Relaxed structures: Ta2Ru

A uniaxial stress strained Ta2Ru along [100]. Positive strain is tensile. Indices refer to the conventional cell of the ordered crystal (C2/m). On the cubic axes of the simpler crystal in which Ru and Ta aren't told apart, [100] is of the type <310>. The atoms and the rest of the lattice relaxed, so that the only stress is the imposed one.

Ta2Ru (C2/m), relaxed in r2SCAN:
{"group": "C2/m", "cell": {"a": 10.237, "b": 3.174, "c": 6.523, "beta": 110.59}, "sites": [["Ru", "4i", 0.1596, 0.5, 0.5929], ["Ta", "4i", 0.0012, 0, 0.2591], ["Ta", "4i", 0.1712, 0.5, 0.0957]]}

Ta2Ru (C2/m), relaxed in PBEsol:
{"group": "C2/m", "cell": {"a": 10.131, "b": 3.176, "c": 6.458, "beta": 110.36}, "sites": [["Ru", "4i", 0.1601, 0.5, 0.5927], ["Ta", "4i", 0.0026, 0, 0.259], ["Ta", "4i", 0.1711, 0.5, 0.094]]}

Ta2Ru (C2/m), relaxed in HSE06:
{"group": "C2/m", "cell": {"a": 10.287, "b": 3.142, "c": 6.558, "beta": 110.86}, "sites": [["Ru", "4i", 0.1584, 0.5, 0.593], ["Ta", "4i", 0, 0, 0.7402], ["Ta", "4i", 0.1718, 0.5, 0.0981]]}

Ta2Ru (C2/m), -2.4% uniaxial strain along [100], relaxed in r2SCAN:
{"group": "C2/m", "cell": {"a": 9.994, "b": 3.211, "c": 6.533, "beta": 110.19}, "sites": [["Ru", "4i", 0.1611, 0.5, 0.5928], ["Ta", "4i", 0.0027, 0, 0.2611], ["Ta", "4i", 0.1705, 0.5, 0.0928]]}

Ta2Ru (C2/m), -2.4% uniaxial strain along [100], relaxed in PBEsol:
{"group": "C2/m", "cell": {"a": 9.888, "b": 3.214, "c": 6.468, "beta": 109.99}, "sites": [["Ru", "4i", 0.1614, 0.5, 0.5925], ["Ta", "4i", 0.004, 0, 0.2609], ["Ta", "4i", 0.1705, 0.5, 0.0916]]}

Ta2Ru (C2/m), -2.4% uniaxial strain along [100], relaxed in HSE06:
{"group": "C2/m", "cell": {"a": 10.042, "b": 3.175, "c": 6.574, "beta": 110.59}, "sites": [["Ru", "4i", 0.1603, 0.5, 0.5932], ["Ta", "4i", 0.0013, 0, 0.2619], ["Ta", "4i", 0.1706, 0.5, 0.0948]]}

Ta2Ru (C2/m), -1.2% uniaxial strain along [100], relaxed in r2SCAN:
{"group": "C2/m", "cell": {"a": 10.117, "b": 3.192, "c": 6.529, "beta": 110.41}, "sites": [["Ru", "4i", 0.1604, 0.5, 0.5929], ["Ta", "4i", 0.002, 0, 0.2601], ["Ta", "4i", 0.1709, 0.5, 0.0942]]}

Ta2Ru (C2/m), -1.2% uniaxial strain along [100], relaxed in PBEsol:
{"group": "C2/m", "cell": {"a": 10.009, "b": 3.195, "c": 6.463, "beta": 110.17}, "sites": [["Ru", "4i", 0.1608, 0.5, 0.5926], ["Ta", "4i", 0.0034, 0, 0.26], ["Ta", "4i", 0.1708, 0.5, 0.0927]]}

Ta2Ru (C2/m), -1.2% uniaxial strain along [100], relaxed in HSE06:
{"group": "C2/m", "cell": {"a": 10.165, "b": 3.155, "c": 6.573, "beta": 110.74}, "sites": [["Ru", "4i", 0.1594, 0.5, 0.5933], ["Ta", "4i", 0.0006, 0, 0.2609], ["Ta", "4i", 0.1712, 0.5, 0.0965]]}

Ta2Ru (C2/m), +1.2% uniaxial strain along [100], relaxed in r2SCAN:
{"group": "C2/m", "cell": {"a": 10.363, "b": 3.158, "c": 6.514, "beta": 110.73}, "sites": [["Ru", "4i", 0.1587, 0.5, 0.5928], ["Ta", "4i", 0.0004, 0, 0.2581], ["Ta", "4i", 0.1718, 0.5, 0.0972]]}

Ta2Ru (C2/m), +1.2% uniaxial strain along [100], relaxed in PBEsol:
{"group": "C2/m", "cell": {"a": 10.253, "b": 3.158, "c": 6.452, "beta": 110.52}, "sites": [["Ru", "4i", 0.1594, 0.5, 0.5926], ["Ta", "4i", 0.0017, 0, 0.258], ["Ta", "4i", 0.1715, 0.5, 0.0954]]}

Ta2Ru (C2/m), +1.2% uniaxial strain along [100], relaxed in HSE06:
{"group": "C2/m", "cell": {"a": 10.412, "b": 3.131, "c": 6.54, "beta": 110.99}, "sites": [["Ru", "4i", 0.1574, 0.5, 0.5928], ["Ta", "4i", 0.0007, 0, 0.7415], ["Ta", "4i", 0.1726, 0.5, 0.0997]]}

Ta2Ru (C2/m), +2.4% uniaxial strain along [100], relaxed in r2SCAN:
{"group": "C2/m", "cell": {"a": 10.486, "b": 3.144, "c": 6.5, "beta": 110.83}, "sites": [["Ru", "4i", 0.1577, 0.5, 0.5926], ["Ta", "4i", 0.0004, 0, 0.7431], ["Ta", "4i", 0.1724, 0.5, 0.0988]]}

Ta2Ru (C2/m), +2.4% uniaxial strain along [100], relaxed in PBEsol:
{"group": "C2/m", "cell": {"a": 10.374, "b": 3.141, "c": 6.442, "beta": 110.65}, "sites": [["Ru", "4i", 0.1585, 0.5, 0.5925], ["Ta", "4i", 0.0008, 0, 0.257], ["Ta", "4i", 0.172, 0.5, 0.0969]]}

Ta2Ru (C2/m), +2.4% uniaxial strain along [100], relaxed in HSE06:
{"group": "C2/m", "cell": {"a": 10.535, "b": 3.12, "c": 6.52, "beta": 111.07}, "sites": [["Ru", "4i", 0.1561, 0.5, 0.5924], ["Ta", "4i", 0.0015, 0, 0.7429], ["Ta", "4i", 0.1734, 0.5, 0.1016]]}

Ta2Ru (C2/m), +2.4% uniaxial strain along [100], other dimensions held, relaxed in r2SCAN:
{"group": "C2/m", "cell": {"a": 10.486, "b": 3.174, "c": 6.543, "beta": 111.04}, "sites": [["Ru", "4i", 0.1577, 0.5, 0.5934], ["Ta", "4i", 0.0001, 0, 0.7423], ["Ta", "4i", 0.1722, 0.5, 0.0984]]}

Ta2Ru (C2/m), +2.4% uniaxial strain along [100], other dimensions held, relaxed in PBEsol:
{"group": "C2/m", "cell": {"a": 10.374, "b": 3.176, "c": 6.477, "beta": 110.8}, "sites": [["Ru", "4i", 0.1584, 0.5, 0.593], ["Ta", "4i", 0.0011, 0, 0.2576], ["Ta", "4i", 0.1719, 0.5, 0.0966]]}

Ta2Ru (C2/m), +2.4% uniaxial strain along [100], other dimensions held, relaxed in HSE06:
{"group": "C2/m", "cell": {"a": 10.536, "b": 3.141, "c": 6.578, "beta": 111.3}, "sites": [["Ru", "4i", 0.1562, 0.5, 0.5935], ["Ta", "4i", 0.0011, 0, 0.7418], ["Ta", "4i", 0.1731, 0.5, 0.1009]]}
